Relaxed structures: Cs3Sb

In Cs3Sb at 2 GPa, every Sb atom was replaced by As or Bi. Each began in the structure of Cs3Sb, and the atoms and the lattice relaxed at 2 GPa within its symmetry.

Cs3Sb (Fm-3m), at 2 GPa, relaxed in PBE (Quantum ESPRESSO):
{"group": "Fm-3m", "cell": {"a": 8.885}, "sites": [["Cs", "4b", 0, 0, 0.5], ["Cs", "8c", 0.25, 0.25, 0.25], ["Sb", "4a", 0, 0, 0]]}

Cs3Sb (Fm-3m), at 2 GPa, relaxed in rSCAN (GPAW):
{"group": "Fm-3m", "cell": {"a": 8.845}, "sites": [["Cs", "4b", 0, 0, 0.5], ["Cs", "8c", 0.25, 0.25, 0.25], ["Sb", "4a", 0, 0, 0]]}

Cs3As (Fm-3m), at 2 GPa, relaxed in PBEsol (VASP):
{"group": "Fm-3m", "cell": {"a": 8.38}, "sites": [["As", "4a", 0, 0, 0], ["Cs", "4b", 0, 0, 0.5], ["Cs", "8c", 0.25, 0.25, 0.25]]}

Cs3As (Fm-3m), at 2 GPa, relaxed in PBE (Quantum ESPRESSO):
{"group": "Fm-3m", "cell": {"a": 8.587}, "sites": [["As", "4a", 0, 0, 0], ["Cs", "4b", 0, 0, 0.5], ["Cs", "8c", 0.25, 0.25, 0.25]]}

Cs3Bi (Fm-3m), at 2 GPa, relaxed in PBEsol (VASP):
{"group": "Fm-3m", "cell": {"a": 8.781}, "sites": [["Bi", "4a", 0, 0, 0], ["Cs", "4b", 0, 0, 0.5], ["Cs", "8c", 0.25, 0.25, 0.25]]}

Cs3Bi (Fm-3m), at 2 GPa, relaxed in PBE (Quantum ESPRESSO):
{"group": "Fm-3m", "cell": {"a": 9.001}, "sites": [["Bi", "4a", 0, 0, 0], ["Cs", "4b", 0, 0, 0.5], ["Cs", "8c", 0.25, 0.25, 0.25]]}

Cs3Bi (Fm-3m), at 2 GPa, relaxed in rSCAN (GPAW):
{"group": "Fm-3m", "cell": {"a": 8.96}, "sites": [["Bi", "4a", 0, 0, 0], ["Cs", "4b", 0, 0, 0.5], ["Cs", "8c", 0.25, 0.25, 0.25]]}
